Relaxed structures: Ga4As3P

One point defect at a time was put into Ga4As3P: Ga vacancy (site 2 of 4); P-on-As antisite (site 3 of 3). The perfect cell has 32 atoms. Its lattice was held, and the atoms relaxed.

Ga4As3P (Cm), relaxed in PBEsol (Quantum ESPRESSO):
{"group": "Cm", "cell": {"a": 14.709, "b": 3.954, "c": 6.838, "beta": 117.69}, "sites": [["As", "2a", 0.0616, 0.5, 0.229], ["As", "2a", 0.0648, 0, 0.7312], ["As", "2a", 0.313, 0, 0.6453], ["Ga", "2a", 0.0003, 0.5, 0.8328], ["Ga", "2a", 0.2503, 0.5, 0.4106], ["Ga", "2a", 0.2536, 0, 0.9264], ["Ga", "2a", 0.4957, 0.5, 0.33], ["P", "2a", 0.3127, 0.5, 0.1467]]}

A neutral Ga vacancy (site 2 of 4) in Ga4As3P (Cm), 32-atom cell, relaxed in PBEsol (Quantum ESPRESSO):
31
Lattice="3.9543 6.8382 -0.0007 -3.9543 6.8382 -0.0007 3.9543 -0.0013 13.0237" pbc="T T T"
Ga 0 9.071 0.008
P 0 2.287 2.273
As -1.96 5.704 2.413
As 1.96 5.704 2.413
P 0 9.112 2.417
Ga 0 4.444 3.205
Ga -2.034 8.061 3.16
Ga 2.034 8.061 3.16
Ga 0 11.357 3.19
As 1.969 1.136 5.653
As 0 4.555 5.696
As 3.954 4.565 5.678
As 1.985 7.974 5.652
Ga 0 9.109 6.507
Ga 3.954 9.108 6.541
Ga 1.977 5.703 6.586
Ga 1.977 12.541 6.585
As 3.954 2.274 8.949
P 1.979 5.703 8.974
P 5.929 5.703 8.974
As 3.954 9.101 8.987
Ga 3.954 4.606 9.797
Ga 1.97 7.926 9.843
Ga 5.939 7.926 9.843
Ga 3.954 11.44 9.753
As 3.954 4.321 12.247
As 3.954 11.398 12.211
As 1.778 8.093 12.289
As 6.131 8.093 12.289
Ga 2.03 5.719 12.965
Ga 5.879 5.719 12.965

A neutral P-on-As antisite (site 3 of 3) in Ga4As3P (Cm), 32-atom cell, relaxed in PBEsol (Quantum ESPRESSO):
32
Lattice="3.9543 6.8382 -0.0007 -3.9543 6.8382 -0.0007 3.9543 -0.0013 13.0237" pbc="T T T"
Ga -0.042 2.262 0.03
Ga 0.042 9.1 0.03
P -0.009 2.278 2.422
As -1.977 5.69 2.428
As 1.977 5.698 2.427
P 0.009 9.117 2.421
Ga -0.001 4.511 3.24
Ga -1.977 8.022 3.19
Ga 1.977 8.021 3.222
Ga 0.001 11.349 3.239
As 1.977 1.138 5.654
As -0.002 4.561 5.707
As 3.956 4.561 5.707
As 1.977 7.98 5.682
Ga -0.009 9.109 6.518
Ga 3.963 9.109 6.518
Ga 1.977 5.702 6.564
Ga 1.977 12.55 6.571
P 1.977 5.702 8.947
As 3.943 2.268 8.966
P 5.931 5.716 8.965
As 3.966 9.106 8.965
Ga 3.955 4.603 9.722
Ga 3.954 11.441 9.722
Ga 1.977 7.932 9.76
Ga 5.931 7.935 9.84
As 3.958 4.555 12.179
As 1.977 7.982 12.219
P 5.931 7.979 12.231
As 3.951 11.394 12.178
Ga 1.977 5.689 13.009
Ga 5.931 5.74 13.002
